CuCoS2 (P-6m2)

CuCoS2 was derived from CuZnS2 (P-6m2; itself made from CuS by substitution) by replacing Zn by Co.

How was it computed?
Structure relaxed by PBE+D3(BJ) in the program VASP. Also run on that structure: LDA (Quantum ESPRESSO).

Computing times, on virtual CPUs of a shared server
Method | k-points | One run
PBE+D3(BJ) (VASP) | 9×9×2 | not given
LDA (Quantum ESPRESSO) | 9×9×2 | 5.1 min on 8 CPUs
One run is the wall time to compute the 12-atom cell from scratch, at fixed geometry with those k-points, plus any analysis of its bands, orbitals and charges, which differs between methods.

A machine-learned potential finds that this structure, once disturbed, distorts and gains at least 43 meV per atom. The density of states is a broadened average over interpolated bands, and can be 20% or more from the value at the Fermi level itself. The formation energy's elemental references include the S8 molecule. The spins were started parallel, and another order may lie lower.

Where are the atoms?
data_CuCoS2
_symmetry_space_group_name_H-M 'P-6m2'
_symmetry_Int_Tables_number 187
_cell_length_a 3.679
_cell_length_b 3.679
_cell_length_c 16.153
_cell_angle_alpha 90
_cell_angle_beta 90
_cell_angle_gamma 120
loop_
_atom_site_label
_atom_site_fract_x
_atom_site_fract_y
_atom_site_fract_z
S1 0.6667 0.3333 0.1807
S2 0.6667 0.3333 0.3119
S3 0.3333 0.6667 0.5
S4 0 0 0
Cu1 0.3333 0.6667 0.3584
Cu2 0.3333 0.6667 0
Co1 0 0 0.135
Co2 0 0 0.5

What does the calculation predict?
Property | PBE+D3(BJ) | LDA
Formation energy (eV/atom) | −0.186 | n/a
Spin moment per atom (μB) | 0.43 | 0.38
Volume per atom (Å³) | 15.78 | n/a
Density of states within 0.4 eV of E_F (states/eV per atom) | 0.70 | 0.81

It has no band gap in PBE+D3(BJ), and the states at the Fermi level are mainly Co d. Local-orbital LDA in the program CP2K has no result, as it didn't converge within the allowed steps.